Relaxed structures: Nb4AuZnC2

One point defect at a time was put into Nb4AuZnC2: Zn vacancy; Nb-on-Au antisite; C interstitial. The perfect cell has 32 atoms. Its lattice was held, and the atoms relaxed.

A neutral Zn vacancy in Nb4AuZnC2 (P-6m2), 32-atom cell, relaxed in r2SCAN:
{"group": "P-6m2", "cell": {"a": 6.302, "c": 13.725}, "sites": [["Au", "1a", 0, 0, 0], ["Au", "3j", 0.0008, 0.5004, 0], ["C", "2h", "1/3", "2/3", 0.258], ["C", "6n", 0.3315, 0.1657, 0.2542], ["Nb", "2g", 0, 0, 0.3431], ["Nb", "2i", "2/3", "1/3", 0.1664], ["Nb", "6n", 0.1669, 0.3338, 0.1674], ["Nb", "6n", 0.5022, 0.0043, 0.3416], ["Zn", "3k", 0.1704, 0.3407, 0.5]]}

A neutral Zn vacancy in Nb4AuZnC2 (P-6m2), 32-atom cell, relaxed in PBEsol:
{"group": "P-6m2", "cell": {"a": 6.252, "c": 13.643}, "sites": [["Au", "1a", 0, 0, 0], ["Au", "3j", 0.0006, 0.5003, 0], ["C", "2h", "1/3", "2/3", 0.2578], ["C", "6n", 0.3322, 0.1661, 0.2546], ["Nb", "2g", 0, 0, 0.3424], ["Nb", "2i", "2/3", "1/3", 0.1668], ["Nb", "6n", 0.1669, 0.3338, 0.1673], ["Nb", "6n", 0.5016, 0.0032, 0.3418], ["Zn", "3k", 0.1678, 0.3355, 0.5]]}

A neutral Nb-on-Au antisite in Nb4AuZnC2 (P-6m2), 32-atom cell, relaxed in r2SCAN:
{"group": "P-6m2", "cell": {"a": 6.302, "c": 13.725}, "sites": [["Au", "3j", 0.3436, 0.1718, 0], ["C", "2i", "2/3", "1/3", 0.2537], ["C", "6n", 0.1666, 0.3332, 0.2543], ["Nb", "1c", "1/3", "2/3", 0], ["Nb", "2g", 0, 0, 0.1641], ["Nb", "2h", "1/3", "2/3", 0.3423], ["Nb", "6n", 0.0036, 0.5018, 0.1661], ["Nb", "6n", 0.3325, 0.1663, 0.3409], ["Zn", "1b", 0, 0, 0.5], ["Zn", "3k", 0.5007, 0.0013, 0.5]]}

A neutral Nb-on-Au antisite in Nb4AuZnC2 (P-6m2), 32-atom cell, relaxed in PBEsol:
{"group": "P-6m2", "cell": {"a": 6.252, "c": 13.643}, "sites": [["Au", "3j", 0.0099, 0.5049, 0], ["C", "2h", "1/3", "2/3", 0.2534], ["C", "6n", 0.3335, 0.1667, 0.2543], ["Nb", "1a", 0, 0, 0], ["Nb", "2g", 0, 0, 0.3417], ["Nb", "2i", "2/3", "1/3", 0.1641], ["Nb", "6n", 0.1652, 0.3303, 0.1659], ["Nb", "6n", 0.5004, 0.0007, 0.3406], ["Zn", "1f", "2/3", "1/3", 0.5], ["Zn", "3k", 0.1673, 0.3346, 0.5]]}

A neutral C interstitial in Nb4AuZnC2 (P-6m2), 32-atom cell, relaxed in r2SCAN:
{"group": "P3m1", "cell": {"a": 6.302, "c": 13.725}, "sites": [["Au", "1c", "2/3", "1/3", 0.9992], ["Au", "3d", 0.167, 0.3339, 0.0024], ["C", "1a", 0, 0, 0.2416], ["C", "1a", 0, 0, 0.4354], ["C", "1a", 0, 0, 0.7517], ["C", "3d", 0, 0.5, 0.7513], ["C", "3d", 0.5012, 0.0025, 0.2537], ["Nb", "1b", "1/3", "2/3", 0.1679], ["Nb", "1b", "1/3", "2/3", 0.8383], ["Nb", "1c", "2/3", "1/3", 0.3402], ["Nb", "1c", "2/3", "1/3", 0.662], ["Nb", "3d", 0.1619, 0.3237, 0.341], ["Nb", "3d", 0.1667, 0.3334, 0.6647], ["Nb", "3d", 0.3338, 0.1669, 0.8376], ["Nb", "3d", 0.3385, 0.1692, 0.1649], ["Zn", "1b", "1/3", "2/3", 0.5014], ["Zn", "3d", 0.3492, 0.1746, 0.5052]]}

A neutral C interstitial in Nb4AuZnC2 (P-6m2), 32-atom cell, relaxed in PBEsol:
{"group": "P3m1", "cell": {"a": 6.252, "c": 13.643}, "sites": [["Au", "1c", "2/3", "1/3", 0.9995], ["Au", "3d", 0.1672, 0.3344, 0.0022], ["C", "1a", 0, 0, 0.2434], ["C", "1a", 0, 0, 0.4384], ["C", "1a", 0, 0, 0.7512], ["C", "3d", 0.0002, 0.5001, 0.7507], ["C", "3d", 0.5011, 0.0022, 0.254], ["Nb", "1b", "1/3", "2/3", 0.1679], ["Nb", "1b", "1/3", "2/3", 0.8379], ["Nb", "1c", "2/3", "1/3", 0.3399], ["Nb", "1c", "2/3", "1/3", 0.6622], ["Nb", "3d", 0.162, 0.324, 0.3411], ["Nb", "3d", 0.1666, 0.3331, 0.664], ["Nb", "3d", 0.3336, 0.1668, 0.8375], ["Nb", "3d", 0.338, 0.169, 0.165], ["Zn", "1b", "1/3", "2/3", 0.5012], ["Zn", "3d", 0.3516, 0.1758, 0.505]]}
